Relaxed structures: Ti2SiGe

One point defect at a time was put into Ti2SiGe: Ti vacancy; Ge vacancy; Si-on-Ge antisite. The perfect cell has 24 atoms. Its lattice was held, and the atoms relaxed.

A neutral Si-on-Ge antisite in Ti2SiGe (P2/m), 24-atom cell, relaxed in PBE:
{"group": "C2/m", "cell": {"a": 13.78, "b": 7.581, "c": 8.624, "beta": 124.74}, "sites": [["Ge", "2c", 0, 0, 0.5], ["Ge", "4i", 0.0009, 0, 0.1665], ["Ge", "4i", 0.0016, 0.5, 0.8305], ["Si", "2d", 0, 0.5, 0.5], ["Si", "4i", 0.2452, 0.5, 0.6692], ["Si", "4i", 0.2481, 0, 0.9993], ["Si", "4i", 0.249, 0.5, 0.3352], ["Ti", "8j", 0.1271, 0.2516, 0.7549], ["Ti", "8j", 0.1282, 0.2504, 0.4243], ["Ti", "8j", 0.1285, 0.2516, 0.0909]]}
